Relaxed structures: Pt

In pure Pt, one Pt atom in 27 was replaced by Co, Cu or Pd. All runs used one cell of 27 atoms, in which the atoms and the lattice relaxed.

Co substituting for Pt in Pt (Fm-3m), 1 in 27, spin-polarized, relaxed in PBE (Quantum ESPRESSO):
{"group": "Fm-3m", "cell": {"a": 11.86}, "sites": [["Co", "4a", 0, 0, 0], ["Pt", "24e", 0, 0, 0.3331], ["Pt", "32f", 0.1667, 0.1667, 0.3333], ["Pt", "48h", 0, 0.1644, 0.1644]]}
